Crystal record: Li2TaNbO6 (Imm2)

Li2TaNbO6 was derived from K2TaNbO6 (Imm2; itself made from KNbO3 by substitution) by replacing K by Li.

Method
The geometry is from HSE06 (our DFT code, 420 eV cutoff) under symmetry constraints. Values from r2SCAN (our DFT code) and the machine-learned potential MACE-MPA-0 follow a separate relaxation.

Computing times, on virtual CPUs of a shared AMD EPYC server
Method | k-points | One run
HSE06 (our DFT code) | 6×6×6 | 1.8 min on 2 CPUs
HSE06 (VASP) | 3×3×3 | not given
r2SCAN (our DFT code) | 6×6×6 | 38 s on 1 CPU
MS0 (VASP) | 6×6×6 | not given
mBJ (VASP) | 6×6×6 | not given
HISS (our DFT code) | 4×4×4 | 64 s on 1 CPU
MACE-MPA-0 | n/a | under 1 s on 1 CPU
One run is the wall time to compute the 10-atom cell from scratch, at fixed geometry with those k-points, plus any analysis of its bands, orbitals and charges, which differs between methods. Semilocal runs correct the energies, forces and stresses of HSE06 (VASP) for a coarse k-mesh, and a single run's time leaves them out.

A machine-learned potential finds that this structure, once disturbed, distorts and gains at least 84 meV per atom.

Structure
data_Li2TaNbO6
_symmetry_space_group_name_H-M 'Imm2'
_symmetry_Int_Tables_number 44
_cell_length_a 5.501
_cell_length_b 7.719
_cell_length_c 5.8
_cell_angle_alpha 90
_cell_angle_beta 90
_cell_angle_gamma 90
loop_
_atom_site_label
_atom_site_fract_x
_atom_site_fract_y
_atom_site_fract_z
O1 0.2641 0 0.1816
O2 0 0.2516 0.9275
O3 0.2447 0 0.6951
Li1 0 0.2995 0.6012
Nb1 0.5 0 0.4949
Ta1 0 0 0.9785

Properties
Property | HSE06 | r2SCAN | MACE-MPA-0
Band gap (eV) | 4.19 | 3.14 | n/a
Formation energy (eV/atom) | −2.640 | −2.763 | −2.676
Volume per atom (Å³) | 12.31 | 12.38 | 12.88
Harmonic-mean electron mass (m_e) | n/a | 0.590 | n/a
Harmonic-mean hole mass (m_e) | n/a | 1.64 | n/a
Highest TO phonon at Γ (cm⁻¹) | n/a | n/a | 910

In HSE06 the gap is direct; the valence edge is mainly O p; the conduction edge is mainly Nb d and Ta d.

Experiment
A sample of this composition has been made, with a cell that fits R3c (Buryy et al., 2021).

Stability
At 0 K, PBEsol in our DFT code finds it unstable, with imaginary vibration at the zone centre (down to 133i cm⁻¹).